Computed properties of Sc4InAl2N7 (R3m)

The starting structure is that of ScN (Fm-3m), with 1/7 of the Sc replaced by In and 2/7 of the Sc replaced by Al in one ordered arrangement.

PBE: plane-wave DFT (VASP), gave the structure
PET-OMat-S: machine-learned potential, relaxed for itself

Computing times, on virtual CPUs of a shared server
Method | k-points | One run
PBE (VASP) | 8×8×8 | 2.9 min on 6 CPUs
PET-OMat-S | n/a | under 1 s on 1 CPU
One run is the wall time to compute the 14-atom cell from scratch, at fixed geometry with those k-points, plus any analysis of its bands, orbitals and charges, which differs between methods.

In PBE, the valence edge lies off the points of symmetry and was only roughly located, which at times puts the hole mass 10% or more off.

The crystal is trigonal (R3m). Its primitive cell in POSCAR format:
Sc4InAl2N7
1.0
2.7231 0 -1.5722
-2.7231 0 -1.5722
0.9077 17.7898 1.5722
N Al Sc In
7 2 4 1
Direct
0.3608 0.7216 0.0823
0.076 0.152 0.2279
0.7851 0.5702 0.3552
0.501 0.002 0.503
0.2101 0.4201 0.6302
0.926 0.8519 0.7779
0.6412 0.2824 0.9235
0.4305 0.861 0.2915
0.8555 0.7111 0.5666
0.718 0.436 0.154
0.143 0.2861 0.4291
0.568 0.1359 0.7039
0.284 0.568 0.852
0.001 0.0019 0.0029

Sc has 6 N at 2.22 to 2.24 Å; Al has 6 N at 2.14 Å; In has 6 N at 2.30 Å.

Property | Method and value
Band gap (eV) | PBE gives 0.81
Formation energy (eV/atom) | PBE gives −1.309, PET-OMat-S gives −1.367
Volume per atom (Å³) | PBE gives 10.88, PET-OMat-S gives 10.86
Bulk modulus (GPa) | PET-OMat-S gives 198
Harmonic-mean electron mass (m_e) | PBE gives 0.477
Harmonic-mean hole mass (m_e) | PBE gives 0.63

In PBE the gap is indirect; the valence edge is mainly N p; the conduction edge is mainly Sc d.

At 0 K, PET-OMat-S finds no imaginary vibration in a supercell of 56 atoms.